Relaxed structures: Rb3CuO2

One point defect at a time was put into Rb3CuO2: O vacancy (6-fold site); O vacancy (7-fold site); H interstitial. The perfect cell has 24 atoms. Its lattice was held, and the atoms relaxed.

Rb3CuO2 (P21/c), relaxed in r2SCAN (VASP):
{"group": "P2_1/c", "cell": {"a": 6.735, "b": 9.679, "c": 9.407, "beta": 111.96}, "sites": [["Cu", "4e", 0.2912, 0.6789, 0.3275], ["O", "4e", 0.0685, 0.5609, 0.2776], ["O", "4e", 0.4912, 0.1992, 0.6209], ["Rb", "4e", 0.2412, 0.209, 0.8124], ["Rb", "4e", 0.2459, 0.5345, 0.0049], ["Rb", "4e", 0.2635, 0.5233, 0.6251]]}

Rb3CuO2 (P21/c), relaxed in LDA (Quantum ESPRESSO):
{"group": "P2_1/c", "cell": {"a": 6.526, "b": 9.409, "c": 9.097, "beta": 111.87}, "sites": [["Cu", "4e", 0.2919, 0.6792, 0.327], ["O", "4e", 0.066, 0.5595, 0.2777], ["O", "4e", 0.4868, 0.1975, 0.621], ["Rb", "4e", 0.2397, 0.2097, 0.8124], ["Rb", "4e", 0.2451, 0.5353, 0.0046], ["Rb", "4e", 0.266, 0.5206, 0.6247]]}

A neutral O vacancy (6-fold site) in Rb3CuO2 (P21/c), 24-atom cell, relaxed in r2SCAN (VASP):
23
Lattice="-6.735 0 -0.001 -3.2155 0 -8.7243 0 -9.679 0" pbc="T T T"
Rb -8.292 -4.499 -8.621
Rb -8.635 -0.084 -7.767
O -7.115 -6.847 -7.677
Cu -5.793 -7.982 -7.228
Rb -5.358 -2.06 -7.16
O -4.445 -9.088 -6.799
O -3.731 -4.259 -6.324
Rb -2.698 -6.839 -5.987
Cu -2.334 -3.104 -5.858
Rb -6.264 -5.191 -5.429
Rb -6.681 -9.29 -4.375
Rb -3.462 -0.277 -4.317
O -2.094 -7.772 -3.314
Rb -3.63 -4.542 -3.289
Cu -7.558 -6.592 -2.821
Rb -7.215 -2.881 -2.576
O -6.236 -5.459 -2.362
O -5.491 -0.569 -1.992
Rb -4.447 -7.603 -1.663
Cu -4.172 -1.719 -1.522
Rb -1.394 -9.474 -1.119
O -2.879 -2.887 -1.06
Rb -1.656 -5.217 -0.024

A neutral O vacancy (6-fold site) in Rb3CuO2 (P21/c), 24-atom cell, relaxed in LDA (Quantum ESPRESSO):
23
Lattice="-6.5258 0 -0.0088 -3.1258 0 -8.4469 0 -9.409 0" pbc="T T T"
Rb -8.049 -4.358 -8.353
Rb -8.376 -0.092 -7.519
O -6.923 -6.626 -7.445
Cu -5.634 -7.759 -7
Rb -5.211 -2.015 -6.913
O -4.315 -8.86 -6.576
O -3.606 -4.127 -6.101
Rb -2.63 -6.656 -5.802
Cu -2.224 -2.987 -5.659
Rb -6.088 -5.022 -5.263
Rb -6.483 -9.048 -4.254
Rb -3.354 -0.29 -4.184
O -2.055 -7.573 -3.218
Rb -3.507 -4.441 -3.189
Cu -7.331 -6.404 -2.748
Rb -6.994 -2.785 -2.532
O -6.031 -5.28 -2.302
O -5.341 -0.546 -1.937
Rb -4.322 -7.39 -1.619
Cu -4.038 -1.675 -1.477
Rb -1.365 -9.232 -1.08
O -2.76 -2.819 -1.019
Rb -1.594 -5.065 -0.025

A neutral O vacancy (7-fold site) in Rb3CuO2 (P21/c), 24-atom cell, relaxed in r2SCAN (VASP):
23
Lattice="-6.735 0 -0.001 -3.2155 0 -8.7243 0 -9.679 0" pbc="T T T"
Rb -4.934 -5.189 -8.709
Rb -8.356 -4.532 -8.608
O -7.095 -6.79 -7.643
Rb -8.611 -0.243 -7.626
Cu -5.796 -7.967 -7.219
Rb -5.501 -2 -7.11
O -4.454 -9.1 -6.82
O -3.707 -4.236 -6.317
Rb -2.716 -6.894 -6.004
Cu -2.405 -3.074 -5.866
Rb -6.329 -5.019 -5.54
O -7.864 -1.889 -5.407
Rb -6.634 -9.263 -4.406
Rb -3.383 -0.334 -4.326
O -2.114 -7.709 -3.313
Rb -3.499 -4.712 -3.322
Cu -7.477 -6.537 -2.832
Rb -7.338 -2.698 -2.732
O -5.49 -0.628 -1.955
Rb -4.347 -7.781 -1.583
Cu -4.186 -1.794 -1.522
Rb -1.243 -9.338 -1.09
O -2.944 -3.005 -1.055

A neutral O vacancy (7-fold site) in Rb3CuO2 (P21/c), 24-atom cell, relaxed in LDA (Quantum ESPRESSO):
23
Lattice="-6.5258 0 -0.0088 -3.1258 0 -8.4469 0 -9.409 0" pbc="T T T"
Rb -4.787 -5.068 -8.445
Rb -8.119 -4.409 -8.36
O -6.918 -6.594 -7.418
Rb -8.342 -0.221 -7.395
Cu -5.639 -7.75 -6.989
Rb -5.334 -1.96 -6.885
O -4.315 -8.862 -6.591
O -3.615 -4.141 -6.123
Rb -2.646 -6.707 -5.814
Cu -2.332 -2.995 -5.68
Rb -6.155 -4.87 -5.368
O -7.604 -1.823 -5.233
Rb -6.426 -8.998 -4.262
Rb -3.271 -0.319 -4.183
O -2.056 -7.455 -3.195
Rb -3.394 -4.612 -3.222
Cu -7.209 -6.314 -2.744
Rb -7.099 -2.642 -2.648
O -5.333 -0.591 -1.897
Rb -4.241 -7.542 -1.548
Cu -4.048 -1.744 -1.477
Rb -1.229 -9.087 -1.059
O -2.827 -2.943 -1.026

A neutral H interstitial in Rb3CuO2 (P21/c), 24-atom cell, spin-polarized, relaxed in r2SCAN (VASP):
25
Lattice="-6.735 0 -0.001 -3.2155 0 -8.7243 0 -9.679 0" pbc="T T T"
Rb -8.3 -4.541 -8.625
O -7.093 -6.85 -7.623
Rb -8.557 -0.048 -7.632
Rb -5.22 -1.965 -7.321
Cu -5.748 -7.962 -7.181
O -4.359 -9.027 -6.798
O -3.623 -4.313 -6.559
Rb -2.649 -6.833 -5.949
Cu -2.538 -3.08 -5.894
Rb -6.137 -5.205 -5.433
H -7.29 -2.109 -5.227
O -8.204 -1.714 -5.211
Rb -6.672 -9.173 -4.283
Rb -3.506 -0.221 -4.23
O -2.152 -7.643 -3.258
Rb -3.677 -4.473 -3.232
Cu -7.577 -6.485 -2.823
Rb -7.209 -2.791 -2.49
O -6.215 -5.405 -2.37
O -5.516 -0.469 -1.799
Rb -4.46 -7.565 -1.6
Cu -4.205 -1.661 -1.424
Rb -1.348 -9.318 -1.09
O -2.945 -2.898 -1.057
Rb -1.695 -5.229 -0.071

A neutral H interstitial in Rb3CuO2 (P21/c), 24-atom cell, spin-polarized, relaxed in LDA (Quantum ESPRESSO) (doubtful):
25
Lattice="-6.5258 0 -0.0088 -3.1258 0 -8.4469 0 -9.409 0" pbc="T T T"
Rb -8.072 -4.386 -8.349
O -6.915 -6.629 -7.404
Rb -8.299 -0.043 -7.43
Rb -5.111 -1.931 -7.054
Cu -5.596 -7.739 -6.974
O -4.251 -8.823 -6.583
O -3.594 -4.17 -6.216
Rb -2.613 -6.658 -5.772
Cu -2.426 -2.984 -5.674
Rb -6.024 -5.06 -5.24
H -6.906 -2.101 -5.058
O -7.81 -1.66 -5.107
Rb -6.423 -8.854 -4.179
Rb -3.353 -0.233 -4.117
O -2.12 -7.449 -3.17
Rb -3.558 -4.407 -3.139
Cu -7.374 -6.295 -2.722
Rb -7.01 -2.69 -2.411
O -6.045 -5.204 -2.284
O -5.349 -0.447 -1.826
Rb -4.347 -7.337 -1.568
Cu -4.071 -1.624 -1.419
Rb -1.333 -9.082 -1.069
O -2.838 -2.836 -1.01
Rb -1.644 -5.073 -0.038
